Relaxed structures: CrRh2Sn

One point defect at a time was put into CrRh2Sn: Cr vacancy; Sn vacancy; Rh-on-Sn antisite. The perfect cell has 32 atoms. Its lattice was held, and the atoms relaxed.

CrRh2Sn (I4/mmm), spin-polarized, relaxed in r2SCAN:
{"group": "I4/mmm", "cell": {"a": 4.111, "c": 7.166}, "sites": [["Cr", "2a", 0, 0, 0], ["Rh", "4d", 0, 0.5, 0.25], ["Sn", "2b", 0, 0, 0.5]]}

A neutral Cr vacancy in CrRh2Sn (I4/mmm), 32-atom cell, spin-polarized, relaxed in r2SCAN:
{"group": "I4/mmm", "cell": {"a": 8.222, "c": 14.333}, "sites": [["Cr", "2b", 0, 0, 0.5], ["Cr", "4c", 0, 0.5, 0], ["Cr", "8f", 0.25, 0.25, 0.25], ["Rh", "16n", 0, 0.2483, 0.3766], ["Rh", "16n", 0, 0.2548, 0.1281], ["Sn", "4d", 0, 0.5, 0.25], ["Sn", "4e", 0, 0, 0.2488], ["Sn", "8h", 0.2413, 0.2413, 0]]}

A neutral Cr vacancy in CrRh2Sn (I4/mmm), 32-atom cell, spin-polarized, relaxed in PBEsol:
{"group": "I4/mmm", "cell": {"a": 8.061, "c": 14.49}, "sites": [["Cr", "2b", 0, 0, 0.5], ["Cr", "4c", 0, 0.5, 0], ["Cr", "8f", 0.25, 0.25, 0.25], ["Rh", "16n", 0, 0.2484, 0.3772], ["Rh", "16n", 0, 0.2556, 0.1291], ["Sn", "4d", 0, 0.5, 0.25], ["Sn", "4e", 0, 0, 0.2494], ["Sn", "8h", 0.2397, 0.2397, 0]]}

A neutral Sn vacancy in CrRh2Sn (I4/mmm), 32-atom cell, spin-polarized, relaxed in r2SCAN:
{"group": "I4/mmm", "cell": {"a": 8.222, "c": 14.333}, "sites": [["Cr", "4d", 0, 0.5, 0.25], ["Cr", "4e", 0, 0, 0.2496], ["Cr", "8h", 0.2404, 0.2404, 0], ["Rh", "16n", 0, 0.2434, 0.1226], ["Rh", "16n", 0, 0.2505, 0.3759], ["Sn", "2b", 0, 0, 0.5], ["Sn", "4c", 0, 0.5, 0], ["Sn", "8f", 0.25, 0.25, 0.25]]}

A neutral Sn vacancy in CrRh2Sn (I4/mmm), 32-atom cell, spin-polarized, relaxed in PBEsol:
{"group": "I4/mmm", "cell": {"a": 8.061, "c": 14.49}, "sites": [["Cr", "4d", 0, 0.5, 0.25], ["Cr", "4e", 0, 0, 0.2492], ["Cr", "8h", 0.2385, 0.2385, 0], ["Rh", "16n", 0, 0.2412, 0.1209], ["Rh", "16n", 0, 0.2505, 0.3758], ["Sn", "2b", 0, 0, 0.5], ["Sn", "4c", 0, 0.5, 0], ["Sn", "8f", 0.25, 0.25, 0.25]]}

A neutral Rh-on-Sn antisite in CrRh2Sn (I4/mmm), 32-atom cell, spin-polarized, relaxed in r2SCAN:
{"group": "I4/mmm", "cell": {"a": 8.222, "c": 14.333}, "sites": [["Cr", "4d", 0, 0.5, 0.25], ["Cr", "4e", 0, 0, 0.2527], ["Cr", "8h", 0.2353, 0.2353, 0], ["Rh", "2a", 0, 0, 0], ["Rh", "16n", 0, 0.2469, 0.1264], ["Rh", "16n", 0, 0.251, 0.3771], ["Sn", "2b", 0, 0, 0.5], ["Sn", "4c", 0, 0.5, 0], ["Sn", "8f", 0.25, 0.25, 0.25]]}

A neutral Rh-on-Sn antisite in CrRh2Sn (I4/mmm), 32-atom cell, spin-polarized, relaxed in PBEsol:
{"group": "I4/mmm", "cell": {"a": 8.061, "c": 14.49}, "sites": [["Cr", "4d", 0, 0.5, 0.25], ["Cr", "4e", 0, 0, 0.2533], ["Cr", "8h", 0.2339, 0.2339, 0], ["Rh", "2a", 0, 0, 0], ["Rh", "16n", 0, 0.2462, 0.1254], ["Rh", "16n", 0, 0.2506, 0.3773], ["Sn", "2b", 0, 0, 0.5], ["Sn", "4c", 0, 0.5, 0], ["Sn", "8f", 0.25, 0.25, 0.25]]}
